Relaxed structures: Cu6InSn

Biaxial strain was applied to Cu6InSn in the (0001) plane. Positive strain is tensile. The atoms and the rest of the lattice relaxed, so that the only stress is the imposed one.

Cu6InSn (P-6m2), relaxed in optPBE-vdW (VASP):
{"group": "P-6m2", "cell": {"a": 5.618, "c": 4.336}, "sites": [["Cu", "3j", 0.512, 0.0239, 0], ["Cu", "3k", 0.3567, 0.1783, 0.5], ["In", "1a", 0, 0, 0], ["Sn", "1d", "1/3", "2/3", 0.5]]}

Cu6InSn (P-6m2), -1.5% biaxial strain in the (0001) plane, relaxed in r2SCAN (VASP):
{"group": "P-6m2", "cell": {"a": 5.415, "c": 4.335}, "sites": [["Cu", "3j", 0.5096, 0.0192, 0], ["Cu", "3k", 0.3522, 0.1761, 0.5], ["In", "1a", 0, 0, 0], ["Sn", "1d", "1/3", "2/3", 0.5]]}

Cu6InSn (P-6m2), -1.5% biaxial strain in the (0001) plane, relaxed in PBEsol (VASP):
{"group": "P-6m2", "cell": {"a": 5.384, "c": 4.317}, "sites": [["Cu", "3j", 0.5094, 0.0188, 0], ["Cu", "3k", 0.3516, 0.1758, 0.5], ["In", "1a", 0, 0, 0], ["Sn", "1d", "1/3", "2/3", 0.5]]}

Cu6InSn (P-6m2), -1.5% biaxial strain in the (0001) plane, relaxed in optPBE-vdW (VASP):
{"group": "P-6m2", "cell": {"a": 5.534, "c": 4.391}, "sites": [["Cu", "3j", 0.5106, 0.0213, 0], ["Cu", "3k", 0.3536, 0.1768, 0.5], ["In", "1a", 0, 0, 0], ["Sn", "1d", "1/3", "2/3", 0.5]]}

Cu6InSn (P-6m2), -0.75% biaxial strain in the (0001) plane, relaxed in r2SCAN (VASP):
{"group": "P-6m2", "cell": {"a": 5.456, "c": 4.303}, "sites": [["Cu", "3j", 0.5103, 0.0206, 0], ["Cu", "3k", 0.3538, 0.1769, 0.5], ["In", "1a", 0, 0, 0], ["Sn", "1d", "1/3", "2/3", 0.5]]}

Cu6InSn (P-6m2), -0.75% biaxial strain in the (0001) plane, relaxed in PBEsol (VASP):
{"group": "P-6m2", "cell": {"a": 5.425, "c": 4.284}, "sites": [["Cu", "3j", 0.5101, 0.0202, 0], ["Cu", "3k", 0.3531, 0.1765, 0.5], ["In", "1a", 0, 0, 0], ["Sn", "1d", "1/3", "2/3", 0.5]]}

Cu6InSn (P-6m2), -0.75% biaxial strain in the (0001) plane, relaxed in optPBE-vdW (VASP):
{"group": "P-6m2", "cell": {"a": 5.576, "c": 4.362}, "sites": [["Cu", "3j", 0.5113, 0.0225, 0], ["Cu", "3k", 0.3551, 0.1775, 0.5], ["In", "1a", 0, 0, 0], ["Sn", "1d", "1/3", "2/3", 0.5]]}

Cu6InSn (P-6m2), +0.75% biaxial strain in the (0001) plane, relaxed in r2SCAN (VASP):
{"group": "P-6m2", "cell": {"a": 5.539, "c": 4.252}, "sites": [["Cu", "3j", 0.5118, 0.0237, 0], ["Cu", "3k", 0.3573, 0.1787, 0.5], ["In", "1a", 0, 0, 0], ["Sn", "1d", "1/3", "2/3", 0.5]]}

Cu6InSn (P-6m2), +0.75% biaxial strain in the (0001) plane, relaxed in PBEsol (VASP):
{"group": "P-6m2", "cell": {"a": 5.507, "c": 4.23}, "sites": [["Cu", "3j", 0.5114, 0.0228, 0], ["Cu", "3k", 0.3562, 0.1781, 0.5], ["In", "1a", 0, 0, 0], ["Sn", "1d", "1/3", "2/3", 0.5]]}

Cu6InSn (P-6m2), +0.75% biaxial strain in the (0001) plane, relaxed in optPBE-vdW (VASP):
{"group": "P-6m2", "cell": {"a": 5.66, "c": 4.309}, "sites": [["Cu", "3j", 0.5127, 0.0254, 0], ["Cu", "3k", 0.3582, 0.1791, 0.5], ["In", "1a", 0, 0, 0], ["Sn", "1d", "1/3", "2/3", 0.5]]}

Cu6InSn (P-6m2), +1.5% biaxial strain in the (0001) plane, relaxed in r2SCAN (VASP):
{"group": "P-6m2", "cell": {"a": 5.58, "c": 4.226}, "sites": [["Cu", "3j", 0.5124, 0.0249, 0], ["Cu", "3k", 0.3587, 0.1793, 0.5], ["In", "1a", 0, 0, 0], ["Sn", "1d", "1/3", "2/3", 0.5]]}

Cu6InSn (P-6m2), +1.5% biaxial strain in the (0001) plane, relaxed in PBEsol (VASP):
{"group": "P-6m2", "cell": {"a": 5.548, "c": 4.204}, "sites": [["Cu", "3j", 0.5121, 0.0242, 0], ["Cu", "3k", 0.3577, 0.1788, 0.5], ["In", "1a", 0, 0, 0], ["Sn", "1d", "1/3", "2/3", 0.5]]}

Cu6InSn (P-6m2), +1.5% biaxial strain in the (0001) plane, relaxed in optPBE-vdW (VASP):
{"group": "P-6m2", "cell": {"a": 5.702, "c": 4.282}, "sites": [["Cu", "3j", 0.5134, 0.0268, 0], ["Cu", "3k", 0.3597, 0.1798, 0.5], ["In", "1a", 0, 0, 0], ["Sn", "1d", "1/3", "2/3", 0.5]]}

Cu6InSn (P-6m2), +1.5% biaxial strain in the (0001) plane, other dimensions held, relaxed in r2SCAN (VASP):
{"group": "P-6m2", "cell": {"a": 5.58, "c": 4.278}, "sites": [["Cu", "3j", 0.5124, 0.0247, 0], ["Cu", "3k", 0.3583, 0.1792, 0.5], ["In", "1a", 0, 0, 0], ["Sn", "1d", "1/3", "2/3", 0.5]]}

Cu6InSn (P-6m2), +1.5% biaxial strain in the (0001) plane, other dimensions held, relaxed in PBEsol (VASP):
{"group": "P-6m2", "cell": {"a": 5.548, "c": 4.257}, "sites": [["Cu", "3j", 0.512, 0.024, 0], ["Cu", "3k", 0.3574, 0.1787, 0.5], ["In", "1a", 0, 0, 0], ["Sn", "1d", "1/3", "2/3", 0.5]]}

Cu6InSn (P-6m2), +1.5% biaxial strain in the (0001) plane, other dimensions held, relaxed in optPBE-vdW (VASP):
{"group": "P-6m2", "cell": {"a": 5.702, "c": 4.337}, "sites": [["Cu", "3j", 0.5133, 0.0267, 0], ["Cu", "3k", 0.3595, 0.1798, 0.5], ["In", "1a", 0, 0, 0], ["Sn", "1d", "1/3", "2/3", 0.5]]}
